Orthorhombic Ce2Ni5Cu5 from first principles

Ce2Ni5Cu5 was modelled from La2Ni5Cu5 (Amm2; itself made from YCu5 by substitution) by replacing La by Ce.

Structure relaxed by PBE in the program GPAW. Relaxed separately: the machine-learned potential SevenNet-0.

Computing times, on virtual CPUs of a shared server
Method | k-points | One run
PBE (GPAW) | 4×7×7 | 24 min on 8 CPUs
SevenNet-0 | n/a | under 1 s on 1 CPU
One run is the wall time to compute the 12-atom cell from scratch, at fixed geometry with those k-points, plus any analysis of its bands, orbitals and charges, which differs between methods.

The density of states is a broadened average over interpolated bands, and can be 20% or more from the value at the Fermi level itself. The orbitals' densities at the program's own Fermi level add up to more than the PBE density of states. Two such values in three are over 10% too low, and some by half. The spins were started parallel, and another order may lie lower.

The crystal is orthorhombic (Amm2). Its primitive cell in fractional coordinates:
a, b, c = 8.147, 4.977, 4.977 Å; α, β, γ = 59.64°, 90°, 90°
Ni 0 0.3386 0.3386
Ni 0 0.6603 0.6603
Ni 0.7501 0.5007 0.5007
Ni 0.5 0.6634 0.6634
Ni 0.2499 0.5007 0.5007
Cu 0.7514 0.9995 0.5007
Cu 0.7514 0.5007 0.9995
Cu 0.5 0.3359 0.3359
Cu 0.2486 0.9995 0.5007
Cu 0.2486 0.5007 0.9995
Ce 0 0.9996 0.9996
Ce 0.5 0.0004 0.0004

At 0 K, SevenNet-0 finds no imaginary vibration in a supercell of 48 atoms.

Property | Method and value
Formation energy (eV/atom) | PBE gives −0.256, SevenNet-0 gives −0.256
Spin moment per atom (μB) | PBE gives 0.02
Volume per atom (Å³) | PBE gives 14.51, SevenNet-0 gives 14.34
Bulk modulus (GPa) | SevenNet-0 gives 129
Density of states within 0.4 eV of E_F (states/eV per atom) | PBE gives 1.35

It has no band gap in PBE, and the states at the Fermi level are mainly Ce f and Ni d.